Relaxed structures: BaZn2As2

One point defect at a time was put into BaZn2As2: Zn vacancy; Zn-on-As antisite. The perfect cell has 25 atoms. Its lattice was held, and the atoms relaxed.

A neutral Zn vacancy in BaZn2As2 (I4/mmm), 25-atom cell, relaxed in PBEsol (VASP):
{"group": "I-4", "cell": {"a": 9.127, "c": 13.325}, "sites": [["As", "4e", 0, 0, 0.3613], ["As", "8g", 0.1004, 0.2981, 0.1341], ["As", "8g", 0.1065, 0.3024, 0.8631], ["Ba", "2a", 0, 0, 0], ["Ba", "8g", 0.0993, 0.301, 0.4981], ["Zn", "2d", 0, 0.5, 0.75], ["Zn", "8g", 0.096, 0.7854, 0.2502], ["Zn", "8g", 0.0964, 0.8029, 0.7554]]}

A neutral Zn-on-As antisite in BaZn2As2 (I4/mmm), 25-atom cell, relaxed in PBEsol (VASP):
{"group": "I4", "cell": {"a": 9.127, "c": 13.325}, "sites": [["As", "2a", 0, 0, 0.4097], ["As", "8c", 0.0916, 0.2915, 0.6589], ["As", "8c", 0.0964, 0.291, 0.9389], ["Ba", "2a", 0, 0, 0.799], ["Ba", "8c", 0.1069, 0.3107, 0.2998], ["Zn", "2a", 0, 0, 0.1835], ["Zn", "4b", 0, 0.5, 0.0477], ["Zn", "8c", 0.0966, 0.8059, 0.0675], ["Zn", "8c", 0.1031, 0.8045, 0.538]]}
